Relaxed structures: Ti2NbSn

One point defect at a time was put into Ti2NbSn: Ti vacancy (site 1 of 2); Sn-on-Ti antisite (site 2 of 2). The perfect cell has 32 atoms. Its lattice was held, and the atoms relaxed.

A neutral Ti vacancy (site 1 of 2) in Ti2NbSn (Ama2), 32-atom cell, relaxed in r2SCAN:
{"group": "C2", "cell": {"a": 10.596, "b": 14.717, "c": 9.133, "beta": 125.45}, "sites": [["Nb", "4c", 0.0626, 0.1838, 0.8782], ["Nb", "4c", 0.065, 0.6773, 0.8771], ["Nb", "4c", 0.175, 0.4288, 0.6105], ["Nb", "4c", 0.1885, 0.929, 0.6285], ["Sn", "4c", 0.0033, 0.8695, 0.2467], ["Sn", "4c", 0.0093, 0.3725, 0.7643], ["Sn", "4c", 0.2438, 0.1194, 0.7454], ["Sn", "4c", 0.2481, 0.6204, 0.7413], ["Ti", "2a", 0, 0.5025, 0], ["Ti", "2b", 0, 0.2501, 0.5], ["Ti", "2b", 0, 0.7501, 0.5], ["Ti", "4c", 0.0569, 0.5568, 0.367], ["Ti", "4c", 0.0648, 0.0555, 0.3781], ["Ti", "4c", 0.1909, 0.8021, 0.1263], ["Ti", "4c", 0.1944, 0.308, 0.1323], ["Ti", "4c", 0.2296, 0.0012, 0.9944], ["Ti", "4c", 0.2453, 0.2506, 0.496]]}

A neutral Ti vacancy (site 1 of 2) in Ti2NbSn (Ama2), 32-atom cell, relaxed in PBEsol:
{"group": "C2", "cell": {"a": 10.485, "b": 14.593, "c": 9.045, "beta": 125.42}, "sites": [["Nb", "4c", 0.0636, 0.1837, 0.8784], ["Nb", "4c", 0.0653, 0.6777, 0.8776], ["Nb", "4c", 0.1754, 0.4286, 0.6111], ["Nb", "4c", 0.1876, 0.9292, 0.6276], ["Sn", "4c", 0.0029, 0.8697, 0.2462], ["Sn", "4c", 0.0086, 0.3725, 0.7644], ["Sn", "4c", 0.2443, 0.1196, 0.7448], ["Sn", "4c", 0.2486, 0.6198, 0.742], ["Ti", "2a", 0, 0.5024, 0], ["Ti", "2b", 0, 0.2501, 0.5], ["Ti", "2b", 0, 0.7493, 0.5], ["Ti", "4c", 0.0579, 0.5567, 0.3681], ["Ti", "4c", 0.0639, 0.056, 0.3774], ["Ti", "4c", 0.1909, 0.8029, 0.127], ["Ti", "4c", 0.1941, 0.3074, 0.1317], ["Ti", "4c", 0.2297, 0.001, 0.9942], ["Ti", "4c", 0.2464, 0.2503, 0.4962]]}

A neutral Sn-on-Ti antisite (site 2 of 2) in Ti2NbSn (Ama2), 32-atom cell, relaxed in r2SCAN:
32
Lattice="-5.2978 0 -7.3583 5.2978 0 -7.3583 5.2978 -7.4398 0" pbc="T T T"
Sn 1.324 -1.884 -13.057
Sn 3.941 -5.52 -12.947
Ti 0.017 -3.714 -11.055
Ti 2.632 -3.714 -11.055
Ti 5.266 -3.751 -11.032
Ti 3.986 -6.503 -10.232
Sn 1.324 -0.949 -10.202
Sn 1.324 -5.656 -9.304
Sn 6.622 -5.519 -9.243
Sn -1.397 -1.863 -9.206
Sn 4.046 -1.863 -9.206
Nb 3.939 -4.661 -8.415
Nb 1.324 -2.912 -8.284
Ti 2.681 -7.411 -7.353
Ti 10.564 -7.411 -7.353
Ti 0.016 -0.012 -7.35
Ti 2.633 -0.012 -7.35
Ti 1.324 -4.696 -6.554
Ti 6.622 -4.639 -6.549
Ti -1.309 -2.732 -6.492
Ti 3.958 -2.732 -6.492
Sn 4.006 -5.52 -5.589
Sn 1.324 -1.91 -5.56
Nb 1.324 -6.426 -4.779
Nb 6.622 -6.548 -4.722
Nb -1.298 -0.893 -4.702
Nb 3.947 -0.893 -4.702
Ti 2.681 -3.751 -3.673
Ti 3.96 -6.503 -2.873
Ti 1.324 -0.994 -2.837
Nb 4.008 -4.661 -1.057
Nb 1.324 -2.785 -1.048

A neutral Sn-on-Ti antisite (site 2 of 2) in Ti2NbSn (Ama2), 32-atom cell, relaxed in PBEsol:
32
Lattice="-5.2423 0 -7.2967 5.2423 0 -7.2967 5.2423 -7.3706 0" pbc="T T T"
Sn 1.311 -1.859 -12.946
Sn 3.898 -5.469 -12.838
Ti 0.022 -3.682 -10.967
Ti 2.599 -3.682 -10.967
Ti 5.204 -3.711 -10.951
Ti 3.944 -6.444 -10.143
Sn 1.311 -0.939 -10.113
Sn 1.311 -5.606 -9.226
Sn 6.553 -5.466 -9.17
Sn -1.377 -1.848 -9.127
Sn 3.998 -1.848 -9.127
Nb 3.899 -4.62 -8.342
Nb 1.311 -2.893 -8.207
Ti 2.658 -7.34 -7.299
Ti 10.448 -7.34 -7.299
Ti 0.02 -0.012 -7.291
Ti 2.601 -0.012 -7.291
Ti 1.311 -4.649 -6.497
Ti 6.553 -4.59 -6.494
Ti -1.299 -2.711 -6.433
Ti 3.92 -2.711 -6.433
Sn 3.965 -5.469 -5.542
Sn 1.311 -1.895 -5.512
Nb 6.553 -6.489 -4.681
Nb 1.311 -6.358 -4.742
Nb -1.283 -0.882 -4.658
Nb 3.904 -0.882 -4.658
Ti 2.659 -3.711 -3.654
Ti 3.919 -6.444 -2.846
Ti 1.311 -0.986 -2.81
Nb 3.964 -4.62 -1.045
Nb 1.311 -2.76 -1.034
